Computed properties of Nb6AlIn (Pm-3)

This crystal was built from Nb3In (Pm-3n) by replacing 50% of the In by Cd in an ordered pattern, then replacing Cd by Al.

How was it computed?
The geometry is from PBEsol (GPAW, 550 eV cutoff) under symmetry constraints. Values from the machine-learned potential PET-OMat-S follow a separate relaxation.

Computing times, on virtual CPUs of a shared server
Method | k-points | One run
PBEsol (GPAW) | 7×7×7 | 96 s on 2 CPUs
PET-OMat-S | n/a | under 1 s on 1 CPU
One run is the wall time to compute the 8-atom cell from scratch, at fixed geometry with those k-points, plus any analysis of its bands, orbitals and charges, which differs between methods.

The density of states is a broadened average over interpolated bands, and can be 20% or more from the value at the Fermi level itself.

Where are the atoms?
The crystal is cubic (Pm-3). Its primitive cell in POSCAR format:
Nb6AlIn
1.0
5.1976 0 0
0 5.1976 0
0 0 5.1976
Nb Al In
6 1 1
Direct
0 0.7586 0.5
0 0.2414 0.5
0.7586 0.5 0
0.2414 0.5 0
0.5 0 0.7586
0.5 0 0.2414
0 0 0
0.5 0.5 0.5

What does the calculation predict?
Property | Method and value
Formation energy (eV/atom) | PBEsol gives −0.104, PET-OMat-S gives −0.079
Volume per atom (Å³) | PBEsol gives 17.55, PET-OMat-S gives 18.34
Bulk modulus (GPa) | PET-OMat-S gives 142
Density of states at E_F (states/eV per atom) | PBEsol gives 1.42

It has no band gap in PBEsol, and the states at the Fermi level are mainly Nb d.

What is known of its stability?
At 0 K, PET-OMat-S finds no imaginary vibration in a supercell of 64 atoms.